Relaxed structures: Mn5Pt2Pd3

Biaxial strain was applied to Mn5Pt2Pd3 in the (010) plane. Positive strain is tensile. The atoms and the rest of the lattice relaxed, so that the only stress is the imposed one.

Mn5Pt2Pd3 (P2/m), +1.2% biaxial strain in the (010) plane, spin-polarized, relaxed in PBE (VASP):
{"group": "P2/m", "cell": {"a": 6.955, "b": 2.944, "c": 7.545, "beta": 96.26}, "sites": [["Mn", "1a", 0, 0, 0], ["Mn", "2m", 0.198, 0, 0.5982], ["Mn", "2m", 0.3981, 0, 0.1997], ["Pd", "1h", 0.5, 0.5, 0.5], ["Pd", "2n", 0.3024, 0.5, 0.8975], ["Pt", "2n", 0.1, 0.5, 0.2976]]}

Mn5Pt2Pd3 (P2/m), +2.4% biaxial strain in the (010) plane, spin-polarized, relaxed in PBE (VASP):
{"group": "P2/m", "cell": {"a": 7.038, "b": 2.915, "c": 7.634, "beta": 96.26}, "sites": [["Mn", "1a", 0, 0, 0], ["Mn", "2m", 0.1976, 0, 0.5975], ["Mn", "2m", 0.3972, 0, 0.1997], ["Pd", "1h", 0.5, 0.5, 0.5], ["Pd", "2n", 0.3029, 0.5, 0.8967], ["Pt", "2n", 0.0995, 0.5, 0.2972]]}

Mn5Pt2Pd3 (P2/m), +3.6% biaxial strain in the (010) plane, spin-polarized, relaxed in PBE (VASP):
{"group": "P2/m", "cell": {"a": 7.12, "b": 2.889, "c": 7.723, "beta": 96.26}, "sites": [["Mn", "1a", 0, 0, 0], ["Mn", "2m", 0.1972, 0, 0.5967], ["Mn", "2m", 0.3962, 0, 0.1998], ["Pd", "1h", 0.5, 0.5, 0.5], ["Pd", "2n", 0.3037, 0.5, 0.8958], ["Pt", "2n", 0.099, 0.5, 0.2967]]}

Mn5Pt2Pd3 (P2/m), +3.6% biaxial strain in the (010) plane, other dimensions held, spin-polarized, relaxed in PBE (VASP):
{"group": "P2/m", "cell": {"a": 7.12, "b": 2.976, "c": 7.723, "beta": 96.26}, "sites": [["Mn", "1a", 0, 0, 0], ["Mn", "2m", 0.1967, 0, 0.5967], ["Mn", "2m", 0.396, 0, 0.2001], ["Pd", "1h", 0.5, 0.5, 0.5], ["Pd", "2n", 0.3035, 0.5, 0.896], ["Pt", "2n", 0.0992, 0.5, 0.2967]]}
